Relaxed structures: Ga7N3As4

Hydrostatic pressure was applied to Ga7N3As4. The atoms and the lattice relaxed at each pressure.

Ga7N3As4 (R3m), at 4 GPa, relaxed in r2SCAN:
{"group": "R3m", "cell": {"a": 3.617, "c": 62.591}, "sites": [["As", "3a", 0, 0, 0.0384], ["As", "3a", 0, 0, 0.3177], ["As", "3a", 0, 0, 0.5971], ["As", "3a", 0, 0, 0.759], ["Ga", "3a", 0, 0, 0.0004], ["Ga", "3a", 0, 0, 0.1478], ["Ga", "3a", 0, 0, 0.2796], ["Ga", "3a", 0, 0, 0.4421], ["Ga", "3a", 0, 0, 0.5586], ["Ga", "3a", 0, 0, 0.7212], ["Ga", "3a", 0, 0, 0.8532], ["N", "3a", 0, 0, 0.1784], ["N", "3a", 0, 0, 0.4728], ["N", "3a", 0, 0, 0.8839]]}

Ga7N3As4 (R3m), at 4 GPa, relaxed in PBEsol:
{"group": "R3m", "cell": {"a": 3.602, "c": 62.744}, "sites": [["As", "3a", 0, 0, 0.0383], ["As", "3a", 0, 0, 0.3175], ["As", "3a", 0, 0, 0.5968], ["As", "3a", 0, 0, 0.759], ["Ga", "3a", 0, 0, 0.0005], ["Ga", "3a", 0, 0, 0.1478], ["Ga", "3a", 0, 0, 0.2796], ["Ga", "3a", 0, 0, 0.4424], ["Ga", "3a", 0, 0, 0.5583], ["Ga", "3a", 0, 0, 0.7214], ["Ga", "3a", 0, 0, 0.8531], ["N", "3a", 0, 0, 0.1784], ["N", "3a", 0, 0, 0.473], ["N", "3a", 0, 0, 0.8839]]}

Ga7N3As4 (R3m), at 8 GPa, relaxed in r2SCAN:
{"group": "R3m", "cell": {"a": 3.572, "c": 62.055}, "sites": [["As", "3a", 0, 0, 0.2411], ["As", "3a", 0, 0, 0.4031], ["As", "3a", 0, 0, 0.6825], ["As", "3a", 0, 0, 0.9617], ["Ga", "3a", 0, 0, 0.1469], ["Ga", "3a", 0, 0, 0.2787], ["Ga", "3a", 0, 0, 0.4416], ["Ga", "3a", 0, 0, 0.5578], ["Ga", "3a", 0, 0, 0.7204], ["Ga", "3a", 0, 0, 0.8523], ["Ga", "3a", 0, 0, 0.9996], ["N", "3a", 0, 0, 0.116], ["N", "3a", 0, 0, 0.527], ["N", "3a", 0, 0, 0.8215]]}

Ga7N3As4 (R3m), at 8 GPa, relaxed in PBEsol:
{"group": "R3m", "cell": {"a": 3.555, "c": 62.218}, "sites": [["As", "3a", 0, 0, 0.241], ["As", "3a", 0, 0, 0.4035], ["As", "3a", 0, 0, 0.6826], ["As", "3a", 0, 0, 0.9618], ["Ga", "3a", 0, 0, 0.147], ["Ga", "3a", 0, 0, 0.2785], ["Ga", "3a", 0, 0, 0.4419], ["Ga", "3a", 0, 0, 0.5574], ["Ga", "3a", 0, 0, 0.7204], ["Ga", "3a", 0, 0, 0.8522], ["Ga", "3a", 0, 0, 0.9994], ["N", "3a", 0, 0, 0.1161], ["N", "3a", 0, 0, 0.5268], ["N", "3a", 0, 0, 0.8214]]}

Ga7N3As4 (R3m), at 16 GPa, relaxed in r2SCAN:
{"group": "R3m", "cell": {"a": 3.498, "c": 61.193}, "sites": [["As", "3a", 0, 0, 0.2411], ["As", "3a", 0, 0, 0.4035], ["As", "3a", 0, 0, 0.6827], ["As", "3a", 0, 0, 0.9619], ["Ga", "3a", 0, 0, 0.147], ["Ga", "3a", 0, 0, 0.2785], ["Ga", "3a", 0, 0, 0.4418], ["Ga", "3a", 0, 0, 0.5575], ["Ga", "3a", 0, 0, 0.7204], ["Ga", "3a", 0, 0, 0.8523], ["Ga", "3a", 0, 0, 0.9994], ["N", "3a", 0, 0, 0.116], ["N", "3a", 0, 0, 0.5266], ["N", "3a", 0, 0, 0.8213]]}

Ga7N3As4 (R3m), at 16 GPa, relaxed in PBEsol:
{"group": "R3m", "cell": {"a": 3.472, "c": 61.478}, "sites": [["As", "3a", 0, 0, 0.038], ["As", "3a", 0, 0, 0.317], ["As", "3a", 0, 0, 0.5959], ["As", "3a", 0, 0, 0.7589], ["Ga", "3a", 0, 0, 0.0007], ["Ga", "3a", 0, 0, 0.1479], ["Ga", "3a", 0, 0, 0.2797], ["Ga", "3a", 0, 0, 0.443], ["Ga", "3a", 0, 0, 0.5578], ["Ga", "3a", 0, 0, 0.7218], ["Ga", "3a", 0, 0, 0.8529], ["N", "3a", 0, 0, 0.1788], ["N", "3a", 0, 0, 0.4737], ["N", "3a", 0, 0, 0.8839]]}
